Computed properties of La2Au2GeIn (P3m1)

This crystal was derived from La2Au2GeSn (P3m1; itself made from LaAuSn by substitution) by replacing Sn by In.

Method
The geometry is from PBE (VASP, 500 eV cutoff) under symmetry constraints. Values from the machine-learned potential PET-MAD-S 1.6 and rSCAN (VASP) follow a separate relaxation.

Computing times, on virtual CPUs of a shared server
Method | k-points | One run
PBE (VASP) | 9×9×5 | 2.1 min on 2 CPUs
rSCAN (VASP) | 9×9×5 | 2.4 min on 4 CPUs
PET-MAD-S 1.6 | n/a | under 1 s on 1 CPU
One run is the wall time to compute the 6-atom cell from scratch, at fixed geometry with those k-points, plus any analysis of its bands, orbitals and charges, which differs between methods.

The density of states is a broadened average over interpolated bands, and can be 20% or more from the value at the Fermi level itself.

Structure
The crystal is trigonal (P3m1). Its primitive cell in POSCAR format:
La2Au2GeIn
1.0
4.6895 0 0
-2.3447 4.0612 0
0 0 8.0366
Ge In La Au
1 1 2 2
Direct
0 0 0.9182
0.6667 0.3333 0.4236
0.3333 0.6667 0.1893
0.3333 0.6667 0.7097
0.6667 0.3333 0.9883
0 0 0.4846

Properties
Property | Method and value
Formation energy (eV/atom) | PBE gives −0.763, PET-MAD-S 1.6 gives −0.854
Volume per atom (Å³) | PBE gives 25.51, PET-MAD-S 1.6 gives 25.19, rSCAN gives 25.26
Bulk modulus (GPa) | PET-MAD-S 1.6 gives 73
Density of states at E_F (states/eV per atom) | PBE gives 0.66, rSCAN gives 0.55

It has no band gap in PBE. PBE in the program GPAW has no result, as it didn't converge within the allowed steps. PBEsol in the program GPAW has no result, as it didn't converge within the allowed steps.

Stability
At 0 K, PET-MAD-S 1.6 finds no imaginary vibration in a supercell of 48 atoms.